Relaxed structures: In4Ga2N5As

In In4Ga2N5As, every Ga atom was replaced by B or Al. Each began in the structure of In4Ga2N5As, and the atoms and the lattice relaxed within its symmetry.

In4Ga2N5As (P3m1), unstable to distortion according to a learned potential, relaxed in r2SCAN+rVV10 (VASP):
{"group": "P3m1", "cell": {"a": 3.343, "c": 19.719}, "sites": [["As", "1a", 0, 0, 0.2429], ["Ga", "1a", 0, 0, 0.8381], ["Ga", "1c", "2/3", "1/3", 0.9667], ["In", "1a", 0, 0, 0.1075], ["In", "1a", 0, 0, 0.5465], ["In", "1c", "2/3", "1/3", 0.3935], ["In", "1c", "2/3", "1/3", 0.6977], ["N", "1a", 0, 0, 0.655], ["N", "1a", 0, 0, 0.9365], ["N", "1c", "2/3", "1/3", 0.064], ["N", "1c", "2/3", "1/3", 0.504], ["N", "1c", "2/3", "1/3", 0.8077]]}

In4Ga2N5As (P3m1), unstable to distortion according to a learned potential, relaxed in rev-vdW-DF2 (VASP):
{"group": "P3m1", "cell": {"a": 3.369, "c": 19.812}, "sites": [["As", "1a", 0, 0, 0.2442], ["Ga", "1a", 0, 0, 0.8379], ["Ga", "1c", "2/3", "1/3", 0.967], ["In", "1a", 0, 0, 0.108], ["In", "1a", 0, 0, 0.546], ["In", "1c", "2/3", "1/3", 0.3925], ["In", "1c", "2/3", "1/3", 0.6973], ["N", "1a", 0, 0, 0.6548], ["N", "1a", 0, 0, 0.9366], ["N", "1c", "2/3", "1/3", 0.0645], ["N", "1c", "2/3", "1/3", 0.5036], ["N", "1c", "2/3", "1/3", 0.8076]]}

In4B2N5As (P3m1), unstable to distortion according to a learned potential, relaxed in rev-vdW-DF2 (VASP):
{"group": "P3m1", "cell": {"a": 3.144, "c": 19.51}, "sites": [["As", "1a", 0, 0, 0.2243], ["B", "1a", 0, 0, 0.8551], ["B", "1c", "2/3", "1/3", 0.9612], ["In", "1a", 0, 0, 0.0893], ["In", "1a", 0, 0, 0.5565], ["In", "1c", "2/3", "1/3", 0.3929], ["In", "1c", "2/3", "1/3", 0.7178], ["N", "1a", 0, 0, 0.6641], ["N", "1a", 0, 0, 0.9318], ["N", "1c", "2/3", "1/3", 0.0357], ["N", "1c", "2/3", "1/3", 0.5037], ["N", "1c", "2/3", "1/3", 0.8276]]}

In4Al2N5As (P3m1), unstable to distortion according to a learned potential, relaxed in rev-vdW-DF2 (VASP):
{"group": "P3m1", "cell": {"a": 3.332, "c": 19.669}, "sites": [["Al", "1a", 0, 0, 0.8403], ["Al", "1c", "2/3", "1/3", 0.9643], ["As", "1a", 0, 0, 0.242], ["In", "1a", 0, 0, 0.1047], ["In", "1a", 0, 0, 0.5473], ["In", "1c", "2/3", "1/3", 0.3915], ["In", "1c", "2/3", "1/3", 0.7009], ["N", "1a", 0, 0, 0.6569], ["N", "1a", 0, 0, 0.9362], ["N", "1c", "2/3", "1/3", 0.0595], ["N", "1c", "2/3", "1/3", 0.5035], ["N", "1c", "2/3", "1/3", 0.8128]]}

In4Al2N5As (P3m1), held on the lattice of In4Ga2N5As, relaxed in r2SCAN+rVV10 (VASP):
{"group": "P3m1", "cell": {"a": 3.343, "c": 19.718}, "sites": [["Al", "1a", 0, 0, 0.8401], ["Al", "1c", "2/3", "1/3", 0.963], ["As", "1a", 0, 0, 0.2376], ["In", "1a", 0, 0, 0.1015], ["In", "1a", 0, 0, 0.5495], ["In", "1c", "2/3", "1/3", 0.3958], ["In", "1c", "2/3", "1/3", 0.7015], ["N", "1a", 0, 0, 0.6586], ["N", "1a", 0, 0, 0.9352], ["N", "1c", "2/3", "1/3", 0.0574], ["N", "1c", "2/3", "1/3", 0.5069], ["N", "1c", "2/3", "1/3", 0.8127]]}

In4Al2N5As (P3m1), held on the lattice of In4Ga2N5As, relaxed in rev-vdW-DF2 (VASP):
{"group": "P3m1", "cell": {"a": 3.369, "c": 19.812}, "sites": [["Al", "1a", 0, 0, 0.84], ["Al", "1c", "2/3", "1/3", 0.9632], ["As", "1a", 0, 0, 0.2392], ["In", "1a", 0, 0, 0.102], ["In", "1a", 0, 0, 0.5489], ["In", "1c", "2/3", "1/3", 0.3944], ["In", "1c", "2/3", "1/3", 0.7012], ["N", "1a", 0, 0, 0.6584], ["N", "1a", 0, 0, 0.9355], ["N", "1c", "2/3", "1/3", 0.058], ["N", "1c", "2/3", "1/3", 0.5064], ["N", "1c", "2/3", "1/3", 0.8129]]}
